LaCuAuGe2 (I-4m2)

The starting structure is a calculated one from the Open Quantum Materials Database.

Our DFT code relaxed the cell in r2SCAN, with our DFT code's soft PAW datasets, plane waves to 500 eV, Gaussian smearing of 0.1 eV. A copy was also relaxed with PBEsol (our DFT code) and the machine-learned potential SevenNet-0.

Computing times, on virtual CPUs of a shared AMD EPYC server
Method | k-points | One run
r2SCAN (our DFT code) | 9×9×9 | 79 s on 1 CPU
r2SCAN (VASP) | 9×9×9 | not given
PBEsol (our DFT code) | 9×9×9 | 45 s on 1 CPU
r2SCAN+rVV10+SOC (our DFT code) | 9×9×9 | 90 s on 2 CPUs
TM (VASP) | 9×9×9 | not given
HSE06 (our DFT code) | 9×9×9 | 2 min on 8 CPUs
SevenNet-0 | n/a | under 1 s on 1 CPU
One run is the wall time to compute the 5-atom cell from scratch, at fixed geometry with those k-points, plus any analysis of its bands, orbitals and charges, which differs between methods.

The density of states is a broadened average over interpolated bands, and can be 20% or more from the value at the Fermi level itself.

The crystal is tetragonal (I-4m2). Its primitive cell in POSCAR format:
LaCuAuGe2
1.0
4.3173 0 0
0 4.3173 0
2.1586 2.1586 5.2402
Cu Ge La Au
1 2 1 1
Direct
0.25 0.75 0.5
0.6191 0.6191 0.7619
0.3809 0.3809 0.2381
0 0 0
0.75 0.25 0.5

At 0 K, PBEsol finds no imaginary vibration at the zone centre, though SevenNet-0 finds a vibration that is very soft or unstable.

Property | r2SCAN | PBEsol | SevenNet-0
Formation energy (eV/atom) | −0.619 | −0.619 | −0.583
Volume per atom (Å³) | 19.53 | 19.00 | 19.92
Bulk modulus (GPa) | n/a | 106 | n/a
Density of states at E_F (states/eV per atom) | 0.26 | 0.27 | n/a
Shear modulus (GPa) | n/a | 42 | n/a
Debye temperature from elasticity (K) | n/a | 263 | n/a
Highest phonon at Γ (cm⁻¹) | n/a | 246 | 215

It has no band gap in r2SCAN. It has none in HSE06 either.